Trigonal HfZrSbP from first principles

HfZrSbP was derived from HfZrAsP (R3m) by replacing As by Sb.

The geometry is from r2SCAN (our DFT code, 500 eV cutoff) under symmetry constraints. Values from PBEsol (our DFT code), the machine-learned potential PET-OMat-S and MS-B86bl (VASP) follow a separate relaxation.

Computing times, on virtual CPUs of a shared AMD EPYC server
Method | k-points | One run
r2SCAN (our DFT code) | 12×12×12 | 2 min on 1 CPU
PBEsol (our DFT code) | 12×12×12 | 66 s on 1 CPU
MS-B86bl (VASP) | 12×12×12 | not given
LAK (VASP) | 12×12×12 | not given
HSE06 (our DFT code) | 10×10×10 | 54 s on 8 CPUs
HISS (our DFT code) | 10×10×10 | 52 s on 8 CPUs
PET-OMat-S | n/a | under 1 s on 1 CPU
One run is the wall time to compute the 4-atom cell from scratch, at fixed geometry with those k-points, plus any analysis of its bands, orbitals and charges, which differs between methods.

The formation energy's elemental references include orthorhombic P. MS-B86bl is a meta-GGA “made simple”, meant for molecules on metals. The density of states is a broadened average over interpolated bands, and can be 20% or more from the value at the Fermi level itself.

The crystal is trigonal (R3m). Its primitive cell in POSCAR format:
HfZrSbP
1.0
-1.8971 3.2859 0
1.8971 3.2859 0
-1.8971 -1.0953 -6.7172
P Sb Zr Hf
1 1 1 1
Direct
0.4058 0.1883 0.7825
0.5765 0.8469 0.2704
0.8107 0.3786 0.5679
0.0062 0.9876 0.9813

At 0 K, PBEsol finds no imaginary vibration in a supercell of 256 atoms.

Property | r2SCAN | PBEsol | PET-OMat-S | MS-B86bl
Formation energy (eV/atom) | −1.160 | −1.112 | −1.015 | −1.064
Volume per atom (Å³) | 20.94 | 20.32 | 21.10 | 20.72
Bulk modulus (GPa) | n/a | 127 | 112 | n/a
Density of states at E_F (states/eV per atom) | 0.12 | 0.12 | n/a | 0.12
Shear modulus (GPa) | n/a | 75 | 62 | n/a
Debye temperature from elasticity (K) | n/a | 358 | 328 | n/a
Highest phonon at Γ (cm⁻¹) | n/a | 385 | 364 | n/a

It has no band gap in r2SCAN, and the states at the Fermi level are mainly Zr d and Hf d. It has none in HSE06 or HISS either.